Relaxed structures: BaSrTi2O6

In BaSrTi2O6, every Sr atom was replaced by Ca, Sn or Pb. Each began in the structure of BaSrTi2O6, and the atoms and the lattice relaxed within its symmetry.

BaSnTi2O6 (Amm2), relaxed in PBEsol (VASP):
{"group": "Amm2", "cell": {"a": 3.893, "b": 7.794, "c": 8.595}, "sites": [["Ba", "2b", 0.5, 0, 0.9545], ["O", "2a", 0, 0, 0.2376], ["O", "2a", 0, 0, 0.7322], ["O", "4d", 0, 0.245, 0.9872], ["O", "4e", 0.5, 0.2344, 0.232], ["Sn", "2b", 0.5, 0, 0.3949], ["Ti", "4d", 0, 0.2404, 0.6912]]}
